Computed properties of WNbO4 (I41md)

This crystal was modelled from WVO4 (I41md) by replacing V by Nb.

VASP relaxed the cell in r2SCAN, with PBE PAW potentials (O, Nb_sv, W_sv), a 520 eV cutoff, Gaussian smearing of 0.1 eV. That geometry also served for the hybrid HSE06 (VASP).

Computing times, on virtual CPUs of a shared Intel Xeon server
Method | k-points | One run
r2SCAN (VASP) | 8×8×8 | not given
r2SCAN (GPAW) | 8×8×8 | 7.6 min on 8 CPUs
rMGGAC (VASP) | 8×8×8 | not given
revTPSS (VASP) | 8×8×8 | not given
HSE06 (VASP) | 8×8×8 | not given
PBEsol+DMFT (w2dynamics) | 8×8×8 | not given
One run is the wall time to compute the 12-atom cell from scratch, at fixed geometry with those k-points, plus any analysis of its bands, orbitals and charges, which differs between methods. HSE06 (VASP) takes its exact exchange from every second k-point along each axis. DMFT's k-points and times are for primitive cells, which can have fewer atoms, and one run covers its bands and all the iterations of its loop.

HSE06 tends to make a metal's bands too wide and its moments too large, so a GGA is often nearer to measurement. The density of states is a broadened average over interpolated bands, and can be 20% or more from the value at the Fermi level itself.

Tetragonal, I41md (No. 109), with a = 6.942 Å, c = 5.722 Å
O 8b (0.278, 0, 0.240), 8b (0.296, 0, 0.750)
Nb 4a (0, 0, 0.732)
W 4a (0, 0, 0.270)

Property | Method and value
Formation energy (eV/atom) | r2SCAN gives −2.436
Volume per atom (Å³) | r2SCAN gives 11.49
Density of states within 0.4 eV of E_F (states/eV per atom) | r2SCAN gives 0.32, HSE06 gives 0.26

It has no band gap in r2SCAN, and the states at the Fermi level are mainly W d and Nb d. It has none in HSE06 either. The machine-learned potential PET-OMat-S has no result, as it relaxes the parent to another structure. Dynamical mean-field theory (PBEsol+DMFT in w2dynamics; U = 3.1 eV and J = 0.48 eV on Nb d; a static U of 8 eV on O p) describes the paramagnet at 600 K. Such results depend on U and J, and some true Mott insulators stay metals. The paramagnet is a Fermi liquid. It has a mass enhancement of 1.0 and no large unscreened d moment.